Monoclinic MnSnNi10 from first principles

This crystal was built from MnNi5 (Cmmm) by replacing 50% of the Mn by Co in an ordered pattern, then replacing Co by Sn.

The DFT code relaxed the cell in r2SCAN, with the DFT code's soft PAW datasets, plane waves to 500 eV, Gaussian smearing of 0.1 eV. A copy was also relaxed with the hybrid HSEsol and PBEsol.

Computing times, on virtual CPUs of a shared AMD EPYC server
Method | k-points | One run
r2SCAN | 6×6×6 | 2 min on 2 CPUs
PBEsol | 6×6×6 | 2.1 min on 1 CPU
r2SCAN+rVV10 | 6×6×6 | 84 s on 2 CPUs
HSEsol | 6×6×6 | 94 s on 16 CPUs
HSE06 | 6×6×6 | 2.2 min on 16 CPUs
PBEsol+DMFT (w2dynamics) | 8×8×6 | not given
One run is the wall time to compute the 12-atom cell from scratch, at fixed geometry with those k-points, plus any analysis of its bands, orbitals and charges, which differs between methods. DMFT's k-points and times are for primitive cells, which can have fewer atoms, and one run covers its bands and all the iterations of its loop.

r2SCAN tends to overstate a metal's moments. The formation energy's elemental references include antiferromagnetic fcc Mn. HSEsol tends to make a metal's bands too wide and its moments too large, so a GGA is often nearer to measurement. HSEsol is HSE06's screened hybrid on PBEsol in place of PBE. The density of states is a broadened average over interpolated bands, and can be 20% or more from the value at the Fermi level itself. The spins were started parallel, and another order may lie lower.

{"space_group": "C2/m (No. 12)", "abc_angstrom": [7.189, 7.149, 5.642], "angles": [90, 108.57, 90], "sites": [["Sn", "2a", 0, 0, 0], ["Mn", "2b", 0, 0.5, 0], ["Ni", "4e", 0.25, 0.25, 0], ["Ni", "4i", 0.1694, 0, 0.6587], ["Ni", "4i", 0.3396, 0, 0.3396], ["Ni", "8j", 0.0864, 0.2539, 0.3457]]}

At 0 K, r2SCAN finds no imaginary vibration at the zone centre.

Property | r2SCAN | HSEsol | PBEsol
Formation energy (eV/atom) | −0.075 | n/a | −0.066
Spin moment per atom (μB) | 0.76 | 0.93 | 0.59
Volume per atom (Å³) | 11.45 | 11.45 | 11.21
Bulk modulus (GPa) | n/a | n/a | 204
Density of states within 0.4 eV of E_F (states/eV per atom) | 0.86 | 0.28 | 1.24
Shear modulus (GPa) | n/a | n/a | 89

It has no band gap in r2SCAN, and the states at the Fermi level are mainly Ni d. It has none in HSEsol either. Dynamical mean-field theory (PBEsol+DMFT in w2dynamics; U = 6 eV and J = 0.76 eV on Mn d; U = 8.5 eV and J = 0.93 eV on Ni d) describes the paramagnet at 600 K. Such results depend on U and J. The paramagnet is a metal whose carriers scatter off the localised d electrons of Mn, so no mass enhancement is given. It has unscreened d moments of up to 3.6 μB.